Relaxed structures: Lu2Ge2O7

In Lu2Ge2O7, one O atom in 21 (site 3 of 3) was replaced by N, S or Cl. All runs used one cell of 33 atoms, in which the atoms and the lattice relaxed.

N substituting for O (site 3 of 3) in Lu2Ge2O7 (C2/m), 1 in 21, spin-polarized, relaxed in HSE06:
33
Lattice="5.8102 -0.0125 4.8586 4.508 -4.4958 -4.8083 4.5276 4.5654 -4.8543" pbc="T T T"
Ge 10.134 -0.002 -7.622
O 8.523 -0.358 -7.024
Ge 6.826 -0.007 -6.772
O 11.053 0.037 -6.136
O 6.593 1.47 -5.862
O 6.438 -1.422 -5.818
Lu 7.976 2.871 -4.859
Lu 7.98 -2.695 -4.822
Lu 4.541 1.797 -4.84
N 5.829 -3.068 -3.759
O 9.443 -1.389 -3.815
O 9.356 1.497 -3.823
O 5.986 3.108 -3.831
O 4.859 0.047 -3.503
O 11.863 0.065 -3.476
Ge 9.084 0.048 -2.884
O 7.387 -0.141 -2.557
Ge 5.74 -0.005 -1.992
O 3.087 0.059 -1.331
O 9.892 0.095 -1.34
O 5.457 -1.465 -1.058
O 8.83 -3.022 -0.989
O 5.547 1.424 -1.008
O 8.966 3.145 -1.028
Lu 6.86 -2.776 0.045
Lu 10.234 -1.66 -0.019
Lu 6.927 2.815 0
O 8.218 -1.37 1.048
O 8.331 1.492 1.027
O 3.917 0.031 1.308
Ge 8.023 0.078 2.01
O 6.382 0.204 2.58
Ge 4.671 0.036 2.879

N substituting for O (site 3 of 3) in Lu2Ge2O7 (C2/m), 1 in 21, spin-polarized, relaxed in PBEsol:
33
Lattice="5.7956 -0.0126 4.8707 4.4643 -4.4424 -4.7813 4.4992 4.5471 -4.846" pbc="T T T"
Ge 10.066 0.057 -7.574
O 8.479 -0.373 -6.911
Ge 6.764 0.013 -6.748
O 11.027 0.071 -6.097
O 6.363 -1.406 -5.789
O 6.528 1.506 -5.843
Lu 7.916 -2.617 -4.77
Lu 4.51 1.813 -4.824
Lu 7.922 2.873 -4.843
O 9.433 -1.385 -3.788
O 9.284 1.523 -3.79
O 5.958 3.101 -3.819
N 5.785 -2.996 -3.728
O 4.779 0.059 -3.504
O 11.799 0.098 -3.455
Ge 9.029 0.054 -2.858
O 7.314 -0.266 -2.654
Ge 5.69 -0.02 -1.998
O 3.113 0.087 -1.304
O 9.817 0.116 -1.294
O 5.404 -1.495 -1.064
O 8.74 -2.945 -0.956
O 5.557 1.415 -1.001
O 8.936 3.12 -1.02
Lu 10.17 -1.649 0.005
Lu 6.914 2.795 -0.006
Lu 6.808 -2.734 0.082
O 8.153 -1.345 1.08
O 8.309 1.535 1.058
O 3.925 0.044 1.29
Ge 8.003 0.114 2.052
O 6.38 0.305 2.7
Ge 4.647 0.052 2.887

N substituting for O (site 3 of 3) in Lu2Ge2O7 (C2/m), 1 in 21, spin-polarized, relaxed in r2SCAN:
33
Lattice="5.8159 -0.0124 4.8627 4.4913 -4.4598 -4.7871 4.517 4.5428 -4.8403" pbc="T T T"
Ge 10.108 0.016 -7.573
O 8.511 -0.384 -6.942
Ge 6.808 -0.004 -6.75
O 11.045 0.049 -6.096
O 6.399 -1.417 -5.799
O 6.571 1.478 -5.845
Lu 7.96 -2.644 -4.789
Lu 4.532 1.802 -4.823
Lu 7.96 2.86 -4.839
O 9.459 -1.388 -3.785
O 9.336 1.503 -3.791
O 5.983 3.09 -3.807
N 5.806 -3.032 -3.728
O 4.833 0.05 -3.498
O 11.864 0.079 -3.455
Ge 9.069 0.047 -2.858
O 7.363 -0.209 -2.604
Ge 5.73 -0.015 -1.996
O 3.091 0.074 -1.309
O 9.86 0.105 -1.307
O 5.438 -1.476 -1.061
O 8.793 -2.973 -0.976
O 5.563 1.413 -1.005
O 8.968 3.129 -1.021
Lu 10.216 -1.655 -0.001
Lu 6.935 2.793 0.005
Lu 6.846 -2.745 0.067
O 8.198 -1.351 1.075
O 8.342 1.512 1.054
O 3.931 0.041 1.297
Ge 8.023 0.099 2.039
O 6.389 0.266 2.628
Ge 4.671 0.05 2.876

S substituting for O (site 3 of 3) in Lu2Ge2O7 (C2/m), 1 in 21, relaxed in HSE06:
33
Lattice="5.8284 -0.0528 4.8494 4.5776 -4.6105 -4.8272 4.5174 4.5784 -4.8534" pbc="T T T"
Ge 10.16 -0.365 -7.494
O 8.553 -0.749 -6.868
Ge 6.884 -0.119 -6.751
O 11.142 -0.253 -6.06
O 6.703 1.381 -5.872
O 6.392 -1.524 -5.825
Lu 8.109 -2.783 -5.007
Lu 4.585 1.754 -4.895
Lu 8.026 2.866 -4.854
O 9.416 1.394 -3.928
O 9.481 -1.5 -3.824
O 6.008 2.983 -3.792
O 4.88 0.006 -3.518
O 12.015 -0.049 -3.494
S 5.873 -2.981 -3.425
Ge 9.105 -0.025 -2.963
O 7.427 -0.054 -2.563
Ge 5.778 -0.019 -2.007
O 3.036 -0.002 -1.365
O 9.94 0.049 -1.428
O 8.876 -3.153 -1.058
O 5.57 1.444 -1.054
O 9.087 3.151 -1.052
O 5.534 -1.362 -0.909
Lu 6.896 -2.915 -0.058
Lu 10.163 -1.683 -0.133
Lu 6.961 2.743 0.112
O 8.192 -1.449 0.978
O 8.441 1.407 0.976
O 3.894 0.026 1.277
Ge 8.03 0.002 1.945
O 6.372 0.347 2.368
Ge 4.705 0.028 2.826

S substituting for O (site 3 of 3) in Lu2Ge2O7 (C2/m), 1 in 21, relaxed in PBEsol:
33
Lattice="5.8095 -0.0489 4.8502 4.5557 -4.5986 -4.8231 4.4847 4.5343 -4.8291" pbc="T T T"
Ge 10.109 -0.394 -7.461
O 8.508 -0.813 -6.796
Ge 6.83 -0.14 -6.729
O 11.122 -0.274 -6.033
O 6.338 -1.556 -5.797
O 6.656 1.373 -5.848
Lu 8.07 -2.766 -5.005
Lu 4.562 1.733 -4.886
Lu 7.976 2.825 -4.819
O 9.37 1.378 -3.906
O 9.458 -1.54 -3.809
O 5.979 2.928 -3.766
O 11.95 -0.065 -3.487
O 4.821 -0.01 -3.517
S 5.852 -2.953 -3.402
Ge 9.073 -0.058 -2.945
O 7.375 -0.129 -2.6
Ge 5.732 -0.029 -2.003
O 9.91 0.03 -1.398
O 3.04 -0.004 -1.341
O 8.825 -3.124 -1.054
O 5.554 1.449 -1.049
O 9.036 3.106 -1.031
O 5.502 -1.37 -0.883
Lu 6.863 -2.9 -0.063
Lu 10.11 -1.698 -0.113
Lu 6.934 2.709 0.132
O 8.149 -1.467 0.988
O 8.425 1.413 0.985
O 3.862 0.038 1.259
Ge 8.012 -0.003 1.958
O 6.349 0.404 2.366
Ge 4.673 0.037 2.818

Cl substituting for O (site 3 of 3) in Lu2Ge2O7 (C2/m), 1 in 21, spin-polarized, relaxed in HSE06:
33
Lattice="5.8169 0.0204 4.7363 4.6805 -4.6371 -4.9171 4.6522 4.5332 -4.846" pbc="T T T"
Ge 10.228 -0.558 -7.565
O 8.637 -1.017 -6.751
Ge 7.01 -0.251 -6.771
O 11.282 -0.396 -6.147
O 6.383 -1.682 -5.965
O 6.896 1.249 -5.891
Lu 8.213 -2.804 -5.24
Lu 8.169 2.828 -4.866
O 9.588 1.32 -4.066
O 9.452 -1.528 -3.872
O 6.18 2.837 -3.752
O 12.2 -0.092 -3.652
O 4.948 -0.028 -3.521
Cl 6.37 -2.667 -3.325
Ge 9.165 -0.022 -3.035
O 7.537 0.206 -2.497
Ge 5.868 0.004 -2.031
O 10.072 0.005 -1.537
O 2.92 -0.021 -1.428
O 9.748 3.273 -1.418
O 9.053 -3.149 -1.203
O 5.555 1.446 -1.084
O 5.567 -1.355 -0.962
Lu 10.585 1.743 -0.262
Lu 6.964 -2.979 -0.233
Lu 10.28 -1.656 -0.189
Lu 6.798 2.657 0.271
O 8.593 1.498 0.72
O 8.227 -1.402 0.799
O 3.895 0.101 1.152
Ge 8.093 0.105 1.685
O 6.43 0.755 1.842
Ge 4.879 0.22 2.589

Cl substituting for O (site 3 of 3) in Lu2Ge2O7 (C2/m), 1 in 21, spin-polarized, relaxed in PBEsol:
33
Lattice="5.7876 0.0143 4.7352 4.67 -4.6326 -4.9261 4.6138 4.4766 -4.8321" pbc="T T T"
Ge 10.199 -0.599 -7.567
Ge 6.955 -0.285 -6.765
O 8.597 -1.044 -6.724
O 11.266 -0.446 -6.139
O 6.342 -1.743 -5.964
O 6.843 1.221 -5.873
Lu 8.166 -2.826 -5.247
Lu 8.119 2.756 -4.848
O 9.554 1.272 -4.073
O 9.4 -1.597 -3.859
O 12.114 -0.134 -3.658
O 6.151 2.767 -3.748
O 4.882 -0.055 -3.519
Cl 6.353 -2.653 -3.306
Ge 9.128 -0.073 -3.03
O 7.496 0.241 -2.505
Ge 5.825 -0.009 -2.028
O 10.041 -0.043 -1.521
O 2.91 -0.046 -1.41
O 9.699 3.209 -1.418
O 9.009 -3.143 -1.209
O 5.508 1.446 -1.085
O 5.538 -1.372 -0.946
Lu 6.937 -2.98 -0.251
Lu 10.53 1.704 -0.266
Lu 10.232 -1.693 -0.177
Lu 6.753 2.612 0.285
O 8.559 1.488 0.709
O 8.191 -1.444 0.79
O 3.844 0.092 1.14
Ge 8.077 0.077 1.681
O 6.402 0.758 1.812
Ge 4.847 0.22 2.577

Cl substituting for O (site 3 of 3) in Lu2Ge2O7 (C2/m), 1 in 21, spin-polarized, relaxed in r2SCAN:
33
Lattice="5.8004 0.0168 4.719 4.6796 -4.645 -4.9108 4.6309 4.501 -4.8215" pbc="T T T"
Ge 10.207 -0.59 -7.556
Ge 6.989 -0.282 -6.754
O 8.62 -1.043 -6.729
O 11.265 -0.433 -6.137
O 6.361 -1.73 -5.969
O 6.876 1.214 -5.861
Lu 8.192 -2.832 -5.235
Lu 8.142 2.781 -4.837
O 9.573 1.283 -4.058
O 9.426 -1.569 -3.856
O 12.166 -0.117 -3.654
O 6.161 2.794 -3.732
O 4.929 -0.047 -3.509
Cl 6.392 -2.647 -3.292
Ge 9.145 -0.057 -3.024
O 7.523 0.221 -2.482
Ge 5.852 0.001 -2.02
O 10.056 -0.032 -1.524
O 2.902 -0.041 -1.415
O 9.709 3.233 -1.413
O 9.039 -3.16 -1.206
O 5.53 1.447 -1.082
O 5.551 -1.352 -0.942
Lu 6.95 -2.982 -0.259
Lu 10.554 1.711 -0.264
Lu 10.263 -1.689 -0.179
Lu 6.776 2.637 0.277
O 8.573 1.485 0.715
O 8.207 -1.427 0.787
O 3.866 0.094 1.143
Ge 8.07 0.084 1.674
O 6.406 0.746 1.815
Ge 4.859 0.216 2.575
